Relaxed structures: SrO2

Films of SrO2 were cut with (001), (010), (100) or (110) faces. Each has the bulk's composition, and bare surfaces. The in-plane lattice was held at the bulk's, and all atoms relaxed.

SrO2 (Immm), relaxed in r2SCAN+rVV10:
{"group": "Immm", "cell": {"a": 4.226, "b": 4.365, "c": 4.878}, "sites": [["O", "4h", 0, 0.1714, 0.5], ["Sr", "2a", 0, 0, 0]]}

The (001) surface of SrO2 (Immm), 9.7 Å film, relaxed in HSE06:
12
Lattice="4.2008 0 0 0 4.4437 0 0 0 20.293" pbc="T T F"
O 0 0.738 6.492
O 0 3.706 6.492
Sr 2.1 2.222 6.56
Sr 0 0 8.895
O 2.1 1.487 8.923
O 2.1 2.957 8.923
O 0 0.735 11.37
Sr 2.1 2.222 11.398
O 0 3.709 11.37
Sr 0 0 13.733
O 2.1 1.484 13.801
O 2.1 2.96 13.801

The (001) surface of SrO2 (Immm), 9.7 Å film, relaxed in PBEsol:
12
Lattice="4.2024 0 0 0 4.374 0 0 0 20.293" pbc="T T F"
O 0 0.745 6.513
O 0 3.629 6.513
Sr 2.101 2.187 6.583
Sr 0 0 8.901
O 2.101 1.444 8.931
O 2.101 2.93 8.931
O 0 0.743 11.362
Sr 2.101 2.187 11.392
O 0 3.631 11.362
Sr 0 0 13.71
O 2.101 1.442 13.78
O 2.101 2.932 13.78

The (001) surface of SrO2 (Immm), 9.7 Å film, relaxed in r2SCAN:
12
Lattice="4.2344 0 0 0 4.4023 0 0 0 20.293" pbc="T T F"
O 0 0.751 6.49
O 0 3.651 6.49
Sr 2.117 2.201 6.554
Sr 0 0 8.897
O 2.117 1.453 8.923
O 2.117 2.949 8.923
O 0 0.748 11.37
Sr 2.117 2.201 11.396
O 0 3.654 11.37
Sr 0 0 13.739
O 2.117 1.45 13.803
O 2.117 2.952 13.803

The (001) surface of SrO2 (Immm), 9.7 Å film, relaxed in r2SCAN+rVV10:
12
Lattice="4.2261 0 0 0 4.3657 0 0 0 20.293" pbc="T T F"
O 0 0.75 6.499
O 0 3.615 6.499
Sr 2.113 2.183 6.56
Sr 0 0 8.902
O 2.113 1.435 8.927
O 2.113 2.93 8.927
O 0 0.748 11.366
Sr 2.113 2.183 11.391
O 0 3.618 11.366
Sr 0 0 13.733
O 2.113 1.433 13.794
O 2.113 2.933 13.794

The (010) surface of SrO2 (Immm), 10.9 Å film, relaxed in HSE06:
15
Lattice="4.8934 0 0 0 4.2008 0 0 0 23.2342" pbc="T T F"
O 0 2.1 6.592
Sr 2.447 2.1 7.26
O 0 2.1 8.068
O 2.447 0 8.572
Sr 0 0 9.362
O 2.447 0 10.044
O 0 2.1 10.882
Sr 2.447 2.1 11.617
O 0 2.1 12.352
O 2.447 0 13.191
Sr 0 0 13.872
O 2.447 0 14.662
O 0 2.1 15.167
Sr 2.447 2.1 15.974
O 0 2.1 16.642

The (010) surface of SrO2 (Immm), 10.9 Å film, relaxed in PBEsol:
15
Lattice="4.862 0 0 0 4.2024 0 0 0 23.2342" pbc="T T F"
O 0 2.101 6.659
Sr 2.431 2.101 7.327
O 0 2.101 8.147
O 2.431 0 8.598
Sr 0 0 9.396
O 2.431 0 10.083
O 0 2.101 10.874
Sr 2.431 2.101 11.617
O 0 2.101 12.36
O 2.431 0 13.151
Sr 0 0 13.838
O 2.431 0 14.636
O 0 2.101 15.087
Sr 2.431 2.101 15.908
O 0 2.101 16.575

The (010) surface of SrO2 (Immm), 10.9 Å film, relaxed in r2SCAN:
15
Lattice="4.8947 0 0 0 4.2344 0 0 0 23.2342" pbc="T T F"
O 0 2.117 6.62
Sr 2.447 2.117 7.295
O 0 2.117 8.12
O 2.447 0 8.58
Sr 0 0 9.382
O 2.447 0 10.077
O 0 2.117 10.869
Sr 2.447 2.117 11.617
O 0 2.117 12.365
O 2.447 0 13.157
Sr 0 0 13.852
O 2.447 0 14.654
O 0 2.117 15.114
Sr 2.447 2.117 15.94
O 0 2.117 16.614

The (010) surface of SrO2 (Immm), 10.9 Å film, relaxed in r2SCAN+rVV10:
15
Lattice="4.8783 0 0 0 4.2261 0 0 0 23.2342" pbc="T T F"
O 0 2.113 6.646
Sr 2.439 2.113 7.319
O 0 2.113 8.144
O 2.439 0 8.599
Sr 0 0 9.4
O 2.439 0 10.096
O 0 2.113 10.869
Sr 2.439 2.113 11.617
O 0 2.113 12.365
O 2.439 0 13.138
Sr 0 0 13.834
O 2.439 0 14.635
O 0 2.113 15.09
Sr 2.439 2.113 15.915
O 0 2.113 16.589

The (100) surface of SrO2 (Immm), 10.5 Å film, relaxed in r2SCAN+rVV10:
15
Lattice="4.3657 0 0 0 4.8783 0 0 0 21.4048" pbc="T T F"
O 1.432 0 6.511
O 2.934 0 6.511
Sr 2.183 2.439 6.565
Sr 0 0 8.556
O 0.746 2.439 8.581
O 3.62 2.439 8.581
O 1.433 0 10.702
O 2.933 0 10.702
Sr 2.183 2.439 10.702
Sr 0 0 12.848
O 0.746 2.439 12.824
O 3.62 2.439 12.824
Sr 2.183 2.439 14.84
O 1.432 0 14.894
O 2.934 0 14.894

The (110) surface of SrO2 (Immm), 9.1 Å film, relaxed in HSE06:
9
Lattice="3.9159 -0.0031 0 -0.8554 3.8213 0 0 0 20.0905" pbc="T T F"
O -0.504 3.54 6.492
Sr 1.47 1.957 7.02
O 3.45 0.37 7.535
O 1.752 1.732 9.534
Sr 3.725 0.15 10.045
O 0.927 2.393 10.556
O -0.771 3.754 12.556
Sr 1.209 2.167 13.07
O 3.183 0.585 13.599

The (110) surface of SrO2 (Immm), 9.1 Å film, relaxed in PBEsol:
9
Lattice="3.8869 0 0 -0.846 3.7937 0 0 0 20.0905" pbc="T T F"
O -0.535 3.544 6.503
Sr 1.422 1.975 7.042
O 3.382 0.405 7.568
O 1.743 1.718 9.524
Sr 3.698 0.152 10.045
O 0.919 2.379 10.567
O -0.72 3.693 12.522
Sr 1.24 2.122 13.049
O 3.197 0.553 13.588

The (110) surface of SrO2 (Immm), 9.1 Å film, relaxed in r2SCAN:
9
Lattice="3.9137 -0.0006 0 -0.8524 3.8198 0 0 0 20.0905" pbc="T T F"
O -0.54 3.569 6.476
Sr 1.432 1.989 7.016
O 3.404 0.408 7.548
O 1.755 1.73 9.519
Sr 3.723 0.152 10.045
O 0.925 2.395 10.572
O -0.724 3.717 12.542
Sr 1.248 2.136 13.075
O 3.22 0.556 13.615

The (110) surface of SrO2 (Immm), 9.1 Å film, relaxed in r2SCAN+rVV10:
9
Lattice="3.8963 0.0029 0 -0.8452 3.8035 0 0 0 20.0905" pbc="T T F"
O -0.549 3.566 6.472
Sr 1.418 1.989 7.02
O 3.384 0.414 7.561
O 1.746 1.727 9.513
Sr 3.707 0.155 10.045
O 0.926 2.384 10.578
O -0.712 3.697 12.529
Sr 1.253 2.121 13.07
O 3.22 0.545 13.619
